Orthorhombic Ca2CdZnO4 from first principles

Ca2CdZnO4 was built from Mg3ZnO4 (Pmmm; itself made from MgO by substitution) by replacing 33.3% of the Mg by Cd in an ordered pattern, then replacing Mg by Ca.

We optimised the atoms and lattice with plane-wave PBEsol, keeping the symmetry. For comparison we relaxed it with the machine-learned potential MACE-MPA-0.

Computing times, on virtual CPUs of a shared Intel Xeon (Granite Rapids) server
Method | k-points | Work | Runs | Total CPU time
PBEsol | 13×9×7 | 4 cells of 8 atoms, relaxed | 48 | 84 min
MACE-MPA-0 | n/a | 4 cells of 8 atoms, relaxed, some with phonons | 132 | 0.9 min
This crystal was computed as one of a series. A total includes any relaxation, mostly from another method's geometry, and further runs for band edges, spin states, other properties or references, whose cells and meshes can differ.

A machine-learned potential finds that this structure, once disturbed, distorts and gains at least 6 meV per atom.

The crystal is orthorhombic (Pmm2). Its primitive cell in JSON:
{"lattice_angstrom": [[-3.275, 0.0, 0.0], [0.0, 4.6912, 0.0], [0.0, 0.0, -6.4405]], "species": ["O", "O", "O", "O", "Cd", "Ca", "Ca", "Zn"], "fractional": [[0.0, 0.5, 0.4923], [0.5, 0.0, 0.2384], [0.0, 0.5, 0.9933], [0.5, 0.0, 0.7784], [0.5, 0.5, 0.7503], [0.0, 0.0, 0.5096], [0.5, 0.5, 0.2343], [0.0, 0.0, 0.0033]]}

Ca has 6 O at 2.26 to 2.39 Å; Zn has 6 O at 2.19 to 2.35 Å; Cd has 6 O at 2.27 to 2.35 Å.

Property | PBEsol | MACE-MPA-0
Band gap (eV) | 1.82 | n/a
Formation energy (eV/atom) | −2.101 | −2.167
Volume per atom (Å³) | 12.37 | 12.97
Harmonic-mean electron mass (m_e) | 0.291 | n/a
Harmonic-mean hole mass (m_e) | 1.05 | n/a

In PBEsol the gap is indirect.

At 0 K, MACE-MPA-0 finds it unstable, with imaginary vibration at the zone centre (down to 134i cm⁻¹).